Relaxed structures: FeNi6Zn

One point defect at a time was put into FeNi6Zn: Ni vacancy (next to 4 Fe and 8 Ni); Ni vacancy (next to 2 Fe, 8 Ni and 2 Zn); H interstitial. The perfect cell has 32 atoms. Its lattice was held, and the atoms relaxed.

FeNi6Zn (P4/mmm), spin-polarized, relaxed in PBEsol:
{"group": "P4/mmm", "cell": {"a": 3.508, "c": 6.969}, "sites": [["Fe", "1a", 0, 0, 0], ["Ni", "1c", 0.5, 0.5, 0], ["Ni", "1d", 0.5, 0.5, 0.5], ["Ni", "4i", 0, 0.5, 0.2446], ["Zn", "1b", 0, 0, 0.5]]}

A neutral Ni vacancy (next to 4 Fe and 8 Ni) in FeNi6Zn (P4/mmm), 32-atom cell, spin-polarized, relaxed in PBEsol:
{"group": "I4/mmm", "cell": {"a": 7.015, "c": 13.938}, "sites": [["Fe", "8h", 0.2466, 0.2466, 0.5], ["Ni", "2a", 0, 0, 0], ["Ni", "4c", 0, 0.5, 0], ["Ni", "4d", 0, 0.5, 0.25], ["Ni", "4e", 0, 0, 0.2505], ["Ni", "16n", 0, 0.2459, 0.379], ["Ni", "16n", 0, 0.2506, 0.122], ["Zn", "8f", 0.25, 0.25, 0.25]]}

A neutral Ni vacancy (next to 2 Fe, 8 Ni and 2 Zn) in FeNi6Zn (P4/mmm), 32-atom cell, spin-polarized, relaxed in PBEsol:
{"group": "Imm2", "cell": {"a": 7.015, "b": 7.015, "c": 13.938}, "sites": [["Fe", "4c", 0.2458, 0, 0.2525], ["Fe", "4c", 0.2497, 0.5, 0.2497], ["Ni", "2a", 0, 0, 0.1285], ["Ni", "2a", 0, 0, 0.6264], ["Ni", "2a", 0, 0, 0.8722], ["Ni", "2b", 0, 0.5, 0.1271], ["Ni", "2b", 0, 0.5, 0.3719], ["Ni", "2b", 0, 0.5, 0.6292], ["Ni", "2b", 0, 0.5, 0.8728], ["Ni", "4d", 0, 0.2479, 0.2511], ["Ni", "4d", 0, 0.2502, 0.75], ["Ni", "4d", 0, 0.2524, 0], ["Ni", "4d", 0, 0.253, 0.4992], ["Ni", "8e", 0.2486, 0.2506, 0.3724], ["Ni", "8e", 0.2496, 0.2504, 0.1278], ["Zn", "4c", 0.2424, 0, 0.4965], ["Zn", "4c", 0.2485, 0, 0.0005]]}

A neutral H interstitial in FeNi6Zn (P4/mmm), 32-atom cell, spin-polarized, relaxed in PBEsol:
{"group": "I4mm", "cell": {"a": 7.015, "c": 13.938}, "sites": [["Fe", "8c", 0.2486, 0.2486, 0.2472], ["H", "2a", 0, 0, 0.617], ["Ni", "2a", 0, 0, 0.2469], ["Ni", "2a", 0, 0, 0.493], ["Ni", "2a", 0, 0, 0.7477], ["Ni", "2a", 0, 0, 0.9962], ["Ni", "4b", 0, 0.5, 0.2466], ["Ni", "4b", 0, 0.5, 0.4959], ["Ni", "8d", 0, 0.2491, 0.1242], ["Ni", "8d", 0, 0.25, 0.8685], ["Ni", "8d", 0, 0.2506, 0.3687], ["Ni", "8d", 0, 0.2545, 0.6239], ["Zn", "8c", 0.2493, 0.2493, 0.9961]]}
